Relaxed structures: Ga5AlN6

The amount of C in Ga5AlN6 was varied, by putting it in place of one N atom (site 1 of 3) in cells of 36 and 12 atoms. In each cell the atoms and the lattice relaxed.

C substituting for N (site 1 of 3) in Ga5AlN6 (P31m), 5.56% C, spin-polarized, relaxed in PBE (VASP):
{"group": "R3m", "cell": {"a": 9.614, "c": 15.729}, "sites": [["Al", "3a", 0, 0, 0.1695], ["Al", "3a", 0, 0, 0.501], ["Al", "3a", 0, 0, 0.8339], ["C", "3a", 0, 0, 0.0451], ["Ga", "9b", 0.1102, 0.2204, 0.9985], ["Ga", "9b", 0.1102, 0.2204, 0.3339], ["Ga", "9b", 0.1105, 0.2209, 0.6669], ["Ga", "18c", 0.0004, 0.3344, 0.8335], ["N", "3a", 0, 0, 0.3792], ["N", "3a", 0, 0, 0.7117], ["N", "9b", 0.1083, 0.2165, 0.5406], ["N", "9b", 0.1088, 0.2176, 0.209], ["N", "9b", 0.1091, 0.2182, 0.8721], ["N", "18c", 0.0003, 0.3341, 0.0409]]}

C substituting for N (site 1 of 3) in Ga5AlN6 (P31m), 16.7% C, spin-polarized, relaxed in PBE (VASP):
{"group": "P31m", "cell": {"a": 5.565, "c": 5.289}, "sites": [["Al", "1a", 0, 0, 0.511], ["C", "1a", 0, 0, 0.1354], ["Ga", "2b", "1/3", "2/3", 0.4992], ["Ga", "3c", 0, 0.6696, 0.9979], ["N", "2b", "1/3", "2/3", 0.1227], ["N", "3c", 0, 0.6708, 0.6221]]}
